Relaxed structures: Li3Ag

The crystal structure of Li3Ag was changed from P63/mmc to I4/mmm or Fm-3m. The composition was held, and the atoms and the lattice relaxed within each structure's symmetry.

Li3Ag (P63/mmc), relaxed in PBE (Quantum ESPRESSO):
{"group": "P6_3/mmc", "cell": {"a": 5.791, "c": 4.696}, "sites": [["Ag", "2d", "1/3", "2/3", 0.75], ["Li", "6h", 0.1721, 0.3442, 0.25]]}

Li3Ag (P63/mmc), relaxed in PBE+D3(BJ) (CP2K):
{"group": "P6_3/mmc", "cell": {"a": 5.611, "c": 4.565}, "sites": [["Ag", "2d", "1/3", "2/3", 0.75], ["Li", "6h", 0.1708, 0.3416, 0.25]]}

Li3Ag (I4/mmm), relaxed in PBEsol (VASP):
{"group": "I4/mmm", "cell": {"a": 4.121, "c": 7.591}, "sites": [["Ag", "2a", 0, 0, 0], ["Li", "2b", 0, 0, 0.5], ["Li", "4d", 0, 0.5, 0.25]]}

Li3Ag (I4/mmm), relaxed in PBE+D3(BJ) (CP2K):
{"group": "I4/mmm", "cell": {"a": 4.056, "c": 7.477}, "sites": [["Ag", "2a", 0, 0, 0], ["Li", "2b", 0, 0, 0.5], ["Li", "4d", 0, 0.5, 0.25]]}

Li3Ag (Fm-3m), relaxed in PBE+D3(BJ) (CP2K):
{"group": "Fm-3m", "cell": {"a": 6.269}, "sites": [["Ag", "4a", 0, 0, 0], ["Li", "4b", 0, 0, 0.5], ["Li", "8c", 0.25, 0.25, 0.25]]}
